Relaxed structures: VSiC2

One point defect at a time was put into VSiC2: Si-on-C antisite (next to 4 V); Si vacancy (site 1 of 2). The perfect cell has 32 atoms. Its lattice was held, and the atoms relaxed.

VSiC2 (P3m1), relaxed in r2SCAN:
{"group": "P3m1", "cell": {"a": 3.115, "c": 10.37}, "sites": [["C", "1a", 0, 0, 0.4995], ["C", "1a", 0, 0, 0.9999], ["C", "1b", "1/3", "2/3", 0.7396], ["C", "1c", "2/3", "1/3", 0.2591], ["Si", "1a", 0, 0, 0.3139], ["Si", "1b", "1/3", "2/3", 0.5582], ["V", "1a", 0, 0, 0.8134], ["V", "1c", "2/3", "1/3", 0.0645]]}

A neutral Si-on-C antisite (next to 4 V) in VSiC2 (P3m1), 32-atom cell, relaxed in r2SCAN:
{"group": "P3m1", "cell": {"a": 6.229, "c": 10.37}, "sites": [["C", "1a", 0, 0, 0.4917], ["C", "1b", "1/3", "2/3", 0.7372], ["C", "1c", "2/3", "1/3", 0.2627], ["C", "3d", 0.0035, 0.5018, 0.9967], ["C", "3d", 0.1792, 0.3585, 0.2644], ["C", "3d", 0.332, 0.166, 0.7315], ["C", "3d", 0.5005, 0.0011, 0.501], ["Si", "1a", 0, 0, 0.0368], ["Si", "1a", 0, 0, 0.6812], ["Si", "1c", "2/3", "1/3", 0.4416], ["Si", "3d", 0.0022, 0.5011, 0.683], ["Si", "3d", 0.1718, 0.3436, 0.4431], ["V", "1a", 0, 0, 0.2532], ["V", "1b", "1/3", "2/3", 0.9337], ["V", "3d", 0.3654, 0.1827, 0.9207], ["V", "3d", 0.5032, 0.0064, 0.1828]]}

A neutral Si-on-C antisite (next to 4 V) in VSiC2 (P3m1), 32-atom cell, relaxed in PBE:
{"group": "P3m1", "cell": {"a": 6.255, "c": 10.421}, "sites": [["C", "1a", 0, 0, 0.4911], ["C", "1b", "1/3", "2/3", 0.7374], ["C", "1c", "2/3", "1/3", 0.2629], ["C", "3d", 0.0044, 0.5022, 0.9968], ["C", "3d", 0.1798, 0.3596, 0.264], ["C", "3d", 0.3317, 0.1658, 0.7314], ["C", "3d", 0.5006, 0.0013, 0.501], ["Si", "1a", 0, 0, 0.0379], ["Si", "1a", 0, 0, 0.6811], ["Si", "1c", "2/3", "1/3", 0.4417], ["Si", "3d", 0.0022, 0.5011, 0.6833], ["Si", "3d", 0.172, 0.3439, 0.443], ["V", "1a", 0, 0, 0.2556], ["V", "1b", "1/3", "2/3", 0.9332], ["V", "3d", 0.3658, 0.1829, 0.9204], ["V", "3d", 0.5036, 0.0072, 0.1825]]}

A neutral Si vacancy (site 1 of 2) in VSiC2 (P3m1), 32-atom cell, relaxed in r2SCAN:
{"group": "P3m1", "cell": {"a": 6.229, "c": 10.37}, "sites": [["C", "1a", 0, 0, 0.2375], ["C", "1b", "1/3", "2/3", 0.5016], ["C", "1b", "1/3", "2/3", 0.9989], ["C", "1c", "2/3", "1/3", 0.7491], ["C", "3d", 0.005, 0.5025, 0.2596], ["C", "3d", 0.1668, 0.3336, 0.741], ["C", "3d", 0.3323, 0.1661, 0.9989], ["C", "3d", 0.3757, 0.1879, 0.5076], ["Si", "1b", "1/3", "2/3", 0.686], ["Si", "3d", 0.0053, 0.5027, 0.4393], ["Si", "3d", 0.3339, 0.1669, 0.6873], ["V", "1b", "1/3", "2/3", 0.186], ["V", "1c", "2/3", "1/3", 0.9382], ["V", "3d", 0.1666, 0.3332, 0.9352], ["V", "3d", 0.3328, 0.1664, 0.1873]]}

A neutral Si vacancy (site 1 of 2) in VSiC2 (P3m1), 32-atom cell, relaxed in PBE:
{"group": "P3m1", "cell": {"a": 6.255, "c": 10.421}, "sites": [["C", "1a", 0, 0, 0.2354], ["C", "1b", "1/3", "2/3", 0.5018], ["C", "1b", "1/3", "2/3", 0.9997], ["C", "1c", "2/3", "1/3", 0.7498], ["C", "3d", 0.0051, 0.5026, 0.2597], ["C", "3d", 0.1668, 0.3336, 0.7412], ["C", "3d", 0.3314, 0.1657, 0.9986], ["C", "3d", 0.3767, 0.1884, 0.5079], ["Si", "1b", "1/3", "2/3", 0.6864], ["Si", "3d", 0.0054, 0.5027, 0.4392], ["Si", "3d", 0.3343, 0.1671, 0.6877], ["V", "1b", "1/3", "2/3", 0.186], ["V", "1c", "2/3", "1/3", 0.9387], ["V", "3d", 0.167, 0.3339, 0.9349], ["V", "3d", 0.3341, 0.167, 0.1868]]}
